Relaxed structures: CaAsTe3

Sheets with different numbers of (0001) layers were taken from layered CaAsTe3, stacked as in the bulk. Indices refer to the conventional cell of the ordered crystal (R-3). Each sheet stands free in vacuum, and its atoms and in-plane lattice relaxed.

A sheet of CaAsTe3 (R-3), 1 layer, relaxed in PBE+D3(BJ):
10
Lattice="7.2892 0 0 -3.6446 6.3127 0 0 0 16.9961" pbc="T T F"
Te 0.817 1.832 6.561
Te -2.466 4.689 6.561
Te 1.649 6.104 6.561
As 0 4.208 7.245
Ca 3.645 2.104 7.981
Ca 0 0 9.015
As 0 4.208 9.751
Te 2.827 0.272 10.435
Te 5.64 2.313 10.435
Te 2.466 3.728 10.435

A sheet of CaAsTe3 (R-3), 2 layers, relaxed in PBE+D3(BJ):
20
Lattice="7.2854 0 0 -3.6427 6.3094 0 0 0 24.0687" pbc="T T F"
Te 0.848 1.83 6.47
Te -2.482 4.66 6.47
Te 1.634 6.129 6.47
As 0 4.206 7.115
Ca 3.643 2.103 7.985
Ca 0 0 8.913
As 0 4.206 9.623
Te 2.778 0.213 10.381
Te 5.712 2.299 10.381
Te 2.438 3.797 10.381
Te 4.847 0.409 13.687
Te 1.574 1.907 13.687
Te 4.507 3.993 13.687
As 0 0 14.445
Ca 0 4.206 15.156
Ca 3.643 2.103 16.083
As 0 0 16.954
Te -0.848 2.377 17.599
Te 2.009 4.387 17.599
Te -1.161 5.855 17.599

A sheet of CaAsTe3 (R-3), 3 layers, relaxed in PBE+D3(BJ):
30
Lattice="7.285 0 0 -3.6425 6.309 0 0 0 31.1413" pbc="T T F"
Te 0.813 1.835 6.481
Te -2.46 4.687 6.481
Te 1.646 6.095 6.481
As 0 4.206 7.184
Ca 3.643 2.103 7.87
Ca 0 0 8.923
As 0 4.206 9.691
Te 2.815 0.29 10.339
Te 5.627 2.293 10.339
Te 2.486 3.727 10.339
Te 0.88 2.327 13.606
Te -2.067 4.384 13.606
Te 1.188 5.907 13.606
As 0 0 14.318
Ca 3.643 2.103 15.137
Ca 0 4.206 16.004
As 0 0 16.823
Te 2.455 0.402 17.536
Te 5.71 1.925 17.536
Te 2.763 3.982 17.536
Te 1.156 2.582 20.802
Te -1.984 4.016 20.802
Te 0.828 6.019 20.802
As 3.643 2.103 21.45
Ca 0 0 22.219
Ca 0 4.206 23.271
As 3.643 2.103 23.957
Te 1.996 0.214 24.661
Te 6.102 1.622 24.661
Te 2.829 4.474 24.661
